Relaxed structures: GaAl3N4

Biaxial strain was applied to GaAl3N4 in the (001) plane. Positive strain is tensile. The atoms and the rest of the lattice relaxed, so that the only stress is the imposed one.

GaAl3N4 (P-43m), relaxed in PBE (VASP):
{"group": "P-43m", "cell": {"a": 4.437}, "sites": [["Al", "3c", 0, 0.5, 0.5], ["Ga", "1a", 0, 0, 0], ["N", "4e", 0.2561, 0.2561, 0.2561]]}

GaAl3N4 (P-43m), -2% biaxial strain in the (001) plane, relaxed in PBE (VASP):
{"group": "P-42m", "cell": {"a": 4.349, "c": 4.527}, "sites": [["Al", "1d", 0.5, 0.5, 0], ["Al", "2f", 0, 0.5, 0.5], ["Ga", "1a", 0, 0, 0], ["N", "4n", 0.2562, 0.2562, 0.2557]]}

GaAl3N4 (P-43m), -1% biaxial strain in the (001) plane, relaxed in PBE (VASP):
{"group": "P-42m", "cell": {"a": 4.393, "c": 4.483}, "sites": [["Al", "1d", 0.5, 0.5, 0], ["Al", "2f", 0, 0.5, 0.5], ["Ga", "1a", 0, 0, 0], ["N", "4n", 0.2561, 0.2561, 0.2559]]}

GaAl3N4 (P-43m), +1% biaxial strain in the (001) plane, relaxed in PBE (VASP):
{"group": "P-42m", "cell": {"a": 4.482, "c": 4.39}, "sites": [["Al", "1d", 0.5, 0.5, 0], ["Al", "2f", 0, 0.5, 0.5], ["Ga", "1a", 0, 0, 0], ["N", "4n", 0.256, 0.256, 0.2563]]}

GaAl3N4 (P-43m), +2% biaxial strain in the (001) plane, relaxed in PBE (VASP):
{"group": "P-42m", "cell": {"a": 4.526, "c": 4.34}, "sites": [["Al", "1d", 0.5, 0.5, 0], ["Al", "2f", 0, 0.5, 0.5], ["Ga", "1a", 0, 0, 0], ["N", "4n", 0.2559, 0.2559, 0.2565]]}

GaAl3N4 (P-43m), +2% biaxial strain in the (001) plane, other dimensions held, relaxed in PBE (VASP):
{"group": "P-42m", "cell": {"a": 4.526, "c": 4.437}, "sites": [["Al", "1d", 0.5, 0.5, 0], ["Al", "2f", 0, 0.5, 0.5], ["Ga", "1a", 0, 0, 0], ["N", "4n", 0.256, 0.256, 0.2563]]}
